Relaxed structures: CrSBr

In a sheet of CrSBr, a fraction x of the S atoms was replaced by O. Every composition used one cell of 12 atoms with 4 of these sites, and the atoms and the in-plane lattice relaxed.

A sheet of Cr4S3OBr4, spin-polarized, relaxed in PBEsol (GPAW):
12
Lattice="-3.4183 4.4975 0 -3.4183 -4.4975 0 0 0 18.468" pbc="T T F"
Br -3.418 0 6.448
Br 0 0 6.448
Cr -1.709 -0.195 8.253
Cr -5.127 0.195 8.253
S -1.709 2.249 8.602
O -1.709 -2.249 8.904
S -3.418 0 9.805
S 0 0 9.805
Cr -3.336 -2.249 10.172
Cr -3.501 2.249 10.172
Br -1.709 2.249 11.894
Br -1.709 -2.249 12.052

A sheet of Cr2SOBr2, spin-polarized, relaxed in PBEsol (GPAW):
12
Lattice="-3.3479 4.4084 0 -3.3479 -4.4084 0 0 0 18.2975" pbc="T T F"
Br -3.348 0 6.373
Br 0 0 6.373
Cr -5.022 0 8.195
Cr -1.674 0 8.195
O -1.674 -2.204 8.765
O -1.674 2.204 8.765
S -3.348 0 9.737
S 0 0 9.737
Cr -3.348 -2.204 9.997
Cr -3.348 2.204 9.997
Br -1.674 -2.204 11.825
Br -1.674 2.204 11.825

A sheet of Cr4SO3Br4, spin-polarized, relaxed in PBEsol (GPAW):
12
Lattice="-3.3067 4.0696 0 -3.3067 -4.0696 0 0 0 18.127" pbc="T T F"
Br -3.307 0 6.378
Br 0 0 6.378
Cr -4.96 -0.163 8.218
Cr -1.653 0.163 8.218
S -1.653 -2.035 8.413
O -1.653 2.035 8.76
O -3.307 0 9.463
O 0 0 9.463
Cr -3.356 -2.035 9.954
Cr -3.258 2.035 9.954
Br -1.653 -2.035 11.713
Br -1.653 2.035 11.85
